Relaxed structures: KCu2NbSe4

Hydrostatic pressure was applied to KCu2NbSe4. The atoms and the lattice relaxed at each pressure.

KCu2NbSe4 (Ama2), relaxed in PBE (Quantum ESPRESSO):
{"group": "Ama2", "cell": {"a": 7.806, "b": 19.235, "c": 5.72}, "sites": [["Cu", "4a", 0, 0, 0.4847], ["Cu", "4b", 0.25, 0.3937, 0.5003], ["K", "4b", 0.25, 0.1839, 0.7376], ["Nb", "4b", 0.25, 0.3915, 0], ["Se", "4b", 0.25, 0.29, 0.2509], ["Se", "4b", 0.25, 0.4971, 0.2462], ["Se", "8c", 0.0046, 0.1066, 0.2517]]}

KCu2NbSe4 (Ama2), at 1 GPa, relaxed in PBE (Quantum ESPRESSO):
{"group": "Ama2", "cell": {"a": 7.673, "b": 18.824, "c": 5.677}, "sites": [["Cu", "4a", 0, 0, 0.4821], ["Cu", "4b", 0.25, 0.3915, 0.5], ["K", "4b", 0.25, 0.1835, 0.7415], ["Nb", "4b", 0.25, 0.3893, 0.9997], ["Se", "4b", 0.25, 0.2857, 0.2513], ["Se", "4b", 0.25, 0.4971, 0.2487], ["Se", "8c", 0.0088, 0.1087, 0.2498]]}

KCu2NbSe4 (Ama2), at 2 GPa, relaxed in PBE (Quantum ESPRESSO):
{"group": "Ama2", "cell": {"a": 7.572, "b": 18.549, "c": 5.641}, "sites": [["Cu", "4a", 0, 0, 0.4801], ["Cu", "4b", 0.25, 0.3903, 0.4999], ["K", "4b", 0.25, 0.1833, 0.7435], ["Nb", "4b", 0.25, 0.388, 0.9997], ["Se", "4b", 0.25, 0.283, 0.2521], ["Se", "4b", 0.25, 0.4972, 0.2508], ["Se", "8c", 0.0119, 0.1101, 0.2485]]}

KCu2NbSe4 (Ama2), at 4 GPa, relaxed in PBE (Quantum ESPRESSO):
{"group": "Ama2", "cell": {"a": 7.404, "b": 18.15, "c": 5.577}, "sites": [["Cu", "4a", 0, 0, 0.4772], ["Cu", "4b", 0.25, 0.3885, 0.4999], ["K", "4b", 0.25, 0.1829, 0.7454], ["Nb", "4b", 0.25, 0.3862, 0.9999], ["Se", "4b", 0.25, 0.2791, 0.2537], ["Se", "4b", 0.25, 0.4976, 0.255], ["Se", "8c", 0.0172, 0.1118, 0.2461]]}
